Tetragonal Ba2ZrVO6 from first principles

Ba2ZrVO6 was derived from Sr2TiVO6 (P4/mmm; itself made from SrTiO3 by substitution) by replacing Sr by Ba, then replacing Ti by Zr.

PBE: plane-wave DFT (VASP), gave the structure
PET-OMat-S: machine-learned potential, relaxed for itself

Computing times, on virtual CPUs of a shared server
Method | k-points | One run
PBE (VASP) | 6×6×8 | 2.7 min on 6 CPUs
rSCAN (VASP) | 6×6×8 | 4.9 min on 6 CPUs
PET-OMat-S | n/a | under 1 s on 1 CPU
One run is the wall time to compute the 10-atom cell from scratch, at fixed geometry with those k-points, plus any analysis of its bands, orbitals and charges, which differs between methods.

A machine-learned potential finds that this structure, once disturbed, distorts and gains at least 12 meV per atom. The density of states is a broadened average over interpolated bands, and can be 20% or more from the value at the Fermi level itself. PBE often misses the gap of magnetic compounds like this one. The spins were started parallel, and another order may lie lower.

The crystal is tetragonal (P4/mmm). Its primitive cell in POSCAR format:
Ba2ZrVO6
1.0
0 0 5.7713
-5.7713 0 0
0 -4.1271 0
O Zr V Ba
6 1 1 2
Direct
0 0 0
0.7597 0.7597 0.5
0.2403 0.7597 0.5
0.5 0.5 0
0.2403 0.2403 0.5
0.7597 0.2403 0.5
0.5 0.5 0.5
0 0 0.5
0 0.5 0
0.5 0 0

At 0 K, PET-OMat-S finds it unstable, with imaginary vibration at the zone centre (down to 424i cm⁻¹).

Property | Method and value
Formation energy (eV/atom) | PBE gives −2.980
Spin moment per atom (μB) | PBE gives 0.10
Volume per atom (Å³) | PBE gives 13.75, PET-OMat-S gives 14.00
Density of states at E_F (states/eV per atom) | PBE gives 0.26

It has no band gap in PBE, and the states at the Fermi level are mainly V d.